Relaxed structures: AgIn8

Films of AgIn8 with (100) faces were cut to different thicknesses. Each has the bulk's composition, and bare surfaces. Indices refer to the conventional cell of the ordered crystal (I4/mmm). On the cubic axes of the simpler crystal in which Ag and In aren't told apart, (100) is of the type {110}. The in-plane lattice was held at the bulk's, and all atoms relaxed.

The (100) surface of AgIn8 (I4/mmm), 4.9 Å film, relaxed in r2SCAN:
9
Lattice="9.9175 0 0 0 4.5569 0 0 0 16.4025" pbc="T T F"
In 0 0 6.574
In 3.431 0 6.569
In 6.487 0 6.569
In 1.869 2.278 8.201
Ag 4.959 2.278 8.201
In 8.049 2.278 8.201
In 0 0 9.828
In 3.431 0 9.834
In 6.487 0 9.834

The (100) surface of AgIn8 (I4/mmm), 4.9 Å film, relaxed in PBEsol:
9
Lattice="9.8246 0 0 0 4.5134 0 0 0 16.4025" pbc="T T F"
In 0 0 6.579
In 3.398 0 6.585
In 6.427 0 6.585
In 1.827 2.257 8.201
Ag 4.912 2.257 8.201
In 7.998 2.257 8.201
In 0 0 9.823
In 3.398 0 9.818
In 6.427 0 9.818

The (100) surface of AgIn8 (I4/mmm), 14.7 Å film, relaxed in r2SCAN:
27
Lattice="9.9175 0 0 0 4.5569 0 0 0 26.2258" pbc="T T F"
In 3.457 0 6.72
In 6.46 0 6.72
In 0 0 6.79
In 1.824 2.278 8.13
In 8.094 2.278 8.13
Ag 4.959 2.278 8.311
In 3.39 0 9.87
In 6.527 0 9.87
In 0 0 9.96
In 1.585 2.278 11.503
In 4.959 2.278 11.517
In 8.333 2.278 11.503
Ag 0 0 13.113
In 3.139 0 13.113
In 6.778 0 13.113
In 1.585 2.278 14.723
In 4.959 2.278 14.709
In 8.333 2.278 14.723
In 0 0 16.266
In 3.39 0 16.355
In 6.527 0 16.355
Ag 4.959 2.278 17.915
In 1.824 2.278 18.096
In 8.094 2.278 18.096
In 0 0 19.436
In 3.457 0 19.506
In 6.46 0 19.506

The (100) surface of AgIn8 (I4/mmm), 14.7 Å film, relaxed in PBEsol:
27
Lattice="9.8246 0 0 0 4.5134 0 0 0 26.2258" pbc="T T F"
In 0 0 6.806
In 3.425 0 6.751
In 6.399 0 6.751
In 1.788 2.257 8.171
In 8.036 2.257 8.171
Ag 4.912 2.257 8.362
In 3.349 0 9.876
In 6.476 0 9.876
In 0 0 9.98
In 1.571 2.257 11.527
In 4.912 2.257 11.507
In 8.254 2.257 11.527
Ag 0 0 13.113
In 3.136 0 13.113
In 6.688 0 13.113
In 1.571 2.257 14.699
In 4.912 2.257 14.719
In 8.254 2.257 14.699
In 0 0 16.245
In 3.349 0 16.35
In 6.476 0 16.35
Ag 4.912 2.257 17.864
In 1.788 2.257 18.055
In 8.036 2.257 18.055
In 0 0 19.42
In 3.425 0 19.475
In 6.399 0 19.475

The (100) surface of AgIn8 (I4/mmm), 19.6 Å film, relaxed in r2SCAN:
36
Lattice="9.9175 0 0 0 4.5569 0 0 0 31.1374" pbc="T T F"
In 0 0 6.725
In 3.46 0 6.73
In 6.457 0 6.73
In 1.842 2.278 8.135
In 8.075 2.278 8.135
Ag 4.959 2.278 8.453
In 0 0 9.862
In 3.387 0 9.877
In 6.53 0 9.877
In 1.578 2.278 11.439
In 8.34 2.278 11.439
In 4.959 2.278 11.57
Ag 0 0 12.955
In 3.18 0 13.099
In 6.738 0 13.099
In 1.578 2.278 14.626
In 8.34 2.278 14.626
In 4.959 2.278 14.845
In 0 0 16.292
In 3.381 0 16.511
In 6.536 0 16.511
In 1.779 2.278 18.038
In 8.138 2.278 18.038
Ag 4.959 2.278 18.182
In 0 0 19.568
In 3.381 0 19.699
In 6.537 0 19.699
In 1.571 2.278 21.261
In 4.959 2.278 21.275
In 8.346 2.278 21.261
Ag 0 0 22.685
In 3.116 0 23.002
In 6.801 0 23.002
In 1.498 2.278 24.408
In 4.959 2.278 24.412
In 8.419 2.278 24.408

The (100) surface of AgIn8 (I4/mmm), 19.6 Å film, relaxed in PBEsol:
36
Lattice="9.8246 0 0 0 4.5134 0 0 0 31.1374" pbc="T T F"
In 0 0 6.805
In 3.426 0 6.785
In 6.399 0 6.785
In 1.809 2.257 8.209
In 8.016 2.257 8.209
Ag 4.912 2.257 8.483
In 0 0 9.937
In 3.351 0 9.906
In 6.474 0 9.906
In 1.57 2.257 11.497
In 8.255 2.257 11.497
In 4.912 2.257 11.574
Ag 0 0 13.009
In 3.177 0 13.127
In 6.647 0 13.127
In 1.566 2.257 14.641
In 8.259 2.257 14.641
In 4.912 2.257 14.864
In 0 0 16.273
In 3.346 0 16.497
In 6.478 0 16.497
In 1.735 2.257 18.01
In 8.09 2.257 18.01
Ag 4.912 2.257 18.129
In 0 0 19.563
In 3.343 0 19.64
In 6.482 0 19.64
In 1.562 2.257 21.231
In 4.912 2.257 21.201
In 8.263 2.257 21.231
Ag 0 0 22.655
In 3.103 0 22.928
In 6.721 0 22.928
In 4.912 2.257 24.333
In 1.486 2.257 24.352
In 8.338 2.257 24.352
